Relaxed structures: HfSnGe2O8

One point defect at a time was put into HfSnGe2O8: O vacancy (site 2 of 4); H interstitial. The perfect cell has 24 atoms. Its lattice was held, and the atoms relaxed.

A neutral O vacancy (site 2 of 4) in HfSnGe2O8 (Cmm2), 24-atom cell, relaxed in r2SCAN (VASP):
23
Lattice="6.4883 0 0 0 -6.5275 0 -3.2442 3.2638 -6.1133" pbc="T T T"
Hf 0 -0.146 -6.108
O 3.244 -1.168 -5.978
O 3.244 1.274 -5.999
O 0 -2.11 -5.95
O -1.898 -3.295 -4.547
O 1.898 -3.295 -4.547
O -1.281 0.088 -4.538
O 1.281 0.088 -4.538
Ge 3.244 0.057 -4.488
Ge 0 -3.121 -4.421
O 3.244 -1.381 -3.261
O 0 -4.497 -3.151
Ge 3.244 -3.384 -3.147
O 0 -1.869 -3.101
Ge 0 0.104 -3.106
O 3.244 1.275 -3.109
O 2.032 -3.26 -1.659
O 4.457 -3.26 -1.659
O 1.218 0.07 -1.677
O 5.271 0.07 -1.677
Sn 0 -3.217 -1.519
Sn 3.244 -0.506 -1.385
Hf 0 -6.467 -0.022

A neutral O vacancy (site 2 of 4) in HfSnGe2O8 (Cmm2), 24-atom cell, relaxed in PBEsol (VASP):
23
Lattice="6.4985 0 0 0 -6.5374 0 -3.2492 3.2687 -6.1244" pbc="T T T"
Hf 0 -0.163 -6.116
O 0 -2.12 -5.96
O 3.249 -1.168 -5.988
O 3.249 1.283 -6.006
O -1.901 -3.303 -4.566
O 1.901 -3.303 -4.566
O -1.28 0.094 -4.553
O 1.28 0.094 -4.553
Ge 3.249 0.063 -4.497
Ge 0 -3.127 -4.425
O 3.249 -1.383 -3.276
Ge 3.249 -3.394 -3.157
O 0 -4.5 -3.15
O 0 -1.872 -3.106
Ge 0 0.105 -3.111
O 3.249 1.274 -3.107
O 2.041 -3.252 -1.657
O 4.458 -3.252 -1.657
O 1.218 0.068 -1.677
O 5.28 0.068 -1.677
Sn 0 -3.215 -1.516
Sn 3.249 -0.531 -1.387
Hf 0 -6.473 -0.024

A neutral H interstitial in HfSnGe2O8 (Cmm2), 24-atom cell, relaxed in r2SCAN (VASP):
25
Lattice="6.4883 0 0 0 -6.5275 0 -3.2442 3.2638 -6.1133" pbc="T T T"
Hf -3.1 -3.222 -6.093
Hf 0.057 0.069 -6.008
O -0.107 2.11 -5.964
O 0.114 -1.98 -5.945
O 3.216 -1.202 -5.917
O -3.111 1.269 -5.925
O 1.889 -3.481 -4.549
Ge -0.064 -3.173 -4.509
O -1.899 -3.125 -4.462
Ge 3.341 0.019 -4.482
O -1.237 -0.02 -4.429
O 1.379 0.204 -4.429
H 1.828 2.073 -4.388
O -0.025 -4.509 -3.104
O 0.142 -1.902 -3.119
O 3.23 -1.277 -3.099
Ge 0.05 0.057 -3.06
O 3.369 1.374 -3.101
Ge 3.407 -3.192 -2.954
O 5.349 -0.014 -1.592
O 1.282 0.115 -1.627
O 2.092 -3.288 -1.524
Sn 0.095 -3.217 -1.499
O 4.576 -3.122 -1.5
Sn 3.325 0.061 -1.518

A neutral H interstitial in HfSnGe2O8 (Cmm2), 24-atom cell, relaxed in PBEsol (VASP):
25
Lattice="6.4985 0 0 0 -6.5374 0 -3.2492 3.2687 -6.1244" pbc="T T T"
Hf -3.111 -3.227 -6.104
Hf 0.063 0.071 -6.023
O -0.119 2.114 -5.967
O 0.133 -1.978 -5.95
O 3.207 -1.205 -5.927
O -3.103 1.273 -5.936
O 1.906 -3.512 -4.545
Ge -0.064 -3.174 -4.515
O -1.91 -3.118 -4.471
Ge 3.354 0.018 -4.493
O -1.233 -0.029 -4.449
O 1.386 0.246 -4.445
H 1.814 2.028 -4.401
O -0.038 -4.512 -3.107
O 0.159 -1.899 -3.127
O 3.219 -1.282 -3.108
Ge 0.048 0.064 -3.065
O 3.389 1.376 -3.101
Ge 3.402 -3.204 -2.969
O 5.358 -0.027 -1.59
O 1.28 0.126 -1.623
O 2.102 -3.297 -1.53
Sn 0.095 -3.217 -1.502
O 4.576 -3.112 -1.51
Sn 3.329 0.057 -1.516
